Relaxed structures: SnGe

Biaxial strain was applied to SnGe in the (0001) plane. Positive strain is tensile. Indices refer to the conventional cell of the ordered crystal (R3m). On the cubic axes of the simpler crystal in which Ge and Sn aren't told apart, (0001) is of the type {111}. The atoms and the rest of the lattice relaxed, so that the only stress is the imposed one.

SnGe (R3m), relaxed in PBEsol (VASP):
{"group": "R3m", "cell": {"a": 4.316, "c": 42.713}, "sites": [["Ge", "3a", 0, 0, 0.1867], ["Ge", "3a", 0, 0, 0.5038], ["Ge", "3a", 0, 0, 0.6861], ["Ge", "3a", 0, 0, 0.9365], ["Sn", "3a", 0, 0, 0.249], ["Sn", "3a", 0, 0, 0.4418], ["Sn", "3a", 0, 0, 0.7477], ["Sn", "3a", 0, 0, 0.9985]]}

SnGe (R3m), +0.5% biaxial strain in the (0001) plane, relaxed in PBEsol (VASP):
{"group": "R3m", "cell": {"a": 4.338, "c": 42.578}, "sites": [["Ge", "3a", 0, 0, 0.1866], ["Ge", "3a", 0, 0, 0.5038], ["Ge", "3a", 0, 0, 0.686], ["Ge", "3a", 0, 0, 0.9364], ["Sn", "3a", 0, 0, 0.2491], ["Sn", "3a", 0, 0, 0.4417], ["Sn", "3a", 0, 0, 0.7478], ["Sn", "3a", 0, 0, 0.9986]]}

SnGe (R3m), +1% biaxial strain in the (0001) plane, relaxed in PBEsol (VASP):
{"group": "R3m", "cell": {"a": 4.36, "c": 42.443}, "sites": [["Ge", "3a", 0, 0, 0.1865], ["Ge", "3a", 0, 0, 0.5039], ["Ge", "3a", 0, 0, 0.6859], ["Ge", "3a", 0, 0, 0.9363], ["Sn", "3a", 0, 0, 0.2492], ["Sn", "3a", 0, 0, 0.4415], ["Sn", "3a", 0, 0, 0.7479], ["Sn", "3a", 0, 0, 0.9987]]}

SnGe (R3m), +1.5% biaxial strain in the (0001) plane, relaxed in PBEsol (VASP):
{"group": "R3m", "cell": {"a": 4.381, "c": 42.302}, "sites": [["Ge", "3a", 0, 0, 0.0638], ["Ge", "3a", 0, 0, 0.3142], ["Ge", "3a", 0, 0, 0.496], ["Ge", "3a", 0, 0, 0.8136], ["Sn", "3a", 0, 0, 0.0012], ["Sn", "3a", 0, 0, 0.2519], ["Sn", "3a", 0, 0, 0.5586], ["Sn", "3a", 0, 0, 0.7507]]}

SnGe (R3m), +1.5% biaxial strain in the (0001) plane, other dimensions held, relaxed in PBEsol (VASP):
{"group": "R3m", "cell": {"a": 4.381, "c": 42.713}, "sites": [["Ge", "3a", 0, 0, 0.0637], ["Ge", "3a", 0, 0, 0.3141], ["Ge", "3a", 0, 0, 0.4962], ["Ge", "3a", 0, 0, 0.8134], ["Sn", "3a", 0, 0, 0.0013], ["Sn", "3a", 0, 0, 0.2521], ["Sn", "3a", 0, 0, 0.5586], ["Sn", "3a", 0, 0, 0.7508]]}
